Computed properties of Ca2AuScO4 (P4/mmm)

Ca2AuScO4 was modelled from Ca2AuGaO4 (P4/mmm; itself made from SrFeO2 by substitution) by replacing Ga by Sc.

PBE: plane-wave DFT (VASP), gave the structure
MACE-MPA-0: machine-learned potential, relaxed for itself

Computing times, on virtual CPUs of a shared server
Method | k-points | One run
PBE (VASP) | 10×10×6 | 4.3 min on 2 CPUs
MACE-MPA-0 | n/a | under 1 s on 1 CPU
One run is the wall time to compute the 8-atom cell from scratch, at fixed geometry with those k-points, plus any analysis of its bands, orbitals and charges, which differs between methods.

A machine-learned potential finds that this structure, once disturbed, distorts and gains at least 388 meV per atom. The density of states is a broadened average over interpolated bands, and can be 20% or more from the value at the Fermi level itself.

The crystal is tetragonal (P4/mmm). Its primitive cell in JSON:
{"lattice_angstrom": [[4.2176, 0.0, 0.0], [0.0, 4.2176, 0.0], [0.0, 0.0, 6.3657]], "species": ["O", "O", "O", "O", "Ca", "Ca", "Sc", "Au"], "fractional": [[0.5, 0.0, 0.0], [0.0, 0.5, 0.0], [0.5, 0.0, 0.5], [0.0, 0.5, 0.5], [0.5, 0.5, 0.2386], [0.5, 0.5, 0.7614], [0.0, 0.0, 0.5], [0.0, 0.0, 0.0]]}

At 0 K, MACE-MPA-0 finds it unstable, with imaginary vibration at the zone centre (down to 155i cm⁻¹).

Property | Method and value
Formation energy (eV/atom) | PBE gives −2.126, MACE-MPA-0 gives −2.265
Volume per atom (Å³) | PBE gives 14.15, MACE-MPA-0 gives 14.12
Bulk modulus (GPa) | MACE-MPA-0 gives 103
Density of states at E_F (states/eV per atom) | PBE gives 0.27

It has no band gap in PBE.